Monoclinic Li2NiTiS4 from first principles

The starting structure is that of LiVS2 (P-3m1), with V replaced by equal parts of Ni and Ti in one ordered arrangement.

We optimised the atoms and lattice with plane-wave PBEsol in VASP, keeping the symmetry. For comparison we relaxed it with the machine-learned potential PET-OMat-S.

Computing times, on virtual CPUs of a shared server
Method | k-points | One run
PBEsol (VASP) | 6×11×6 | 3.3 min on 6 CPUs
PET-OMat-S | n/a | under 1 s on 1 CPU
One run is the wall time to compute the 8-atom cell from scratch, at fixed geometry with those k-points, plus any analysis of its bands, orbitals and charges, which differs between methods.

A machine-learned potential finds that this structure, once disturbed, distorts and gains at least 8 meV per atom. The density of states is a broadened average over interpolated bands, and can be 20% or more from the value at the Fermi level itself. The formation energy's elemental references include the S8 molecule. The spins were started parallel, and another order may lie lower.

Formation energy (eV/atom): PBEsol gives −1.087, PET-OMat-S gives −1.048
Spin moment per atom (μB): PBEsol gives 0.05
Volume per atom (Å³): PBEsol gives 15.16, PET-OMat-S gives 15.94
Bulk modulus (GPa): PET-OMat-S gives 53
Density of states at E_F (states/eV per atom): PBEsol gives 0.50

It has no band gap in PBEsol, and the states at the Fermi level are mainly Ni d and Ti d.

At 0 K, PET-OMat-S finds it unstable, with imaginary vibration at the zone centre (down to 78i cm⁻¹).

Monoclinic, P2/m (No. 10), with a = 5.942 Å, b = 3.367 Å, c = 6.075 Å, β = 93.5°
Li 1d (1/2, 0, 0), 1h (1/2, 1/2, 1/2)
S 2n (0.205, 1/2, 0.160), 2m (0.246, 0, 0.660)
Ti 1f (0, 1/2, 1/2)
Ni 1a (0, 0, 0)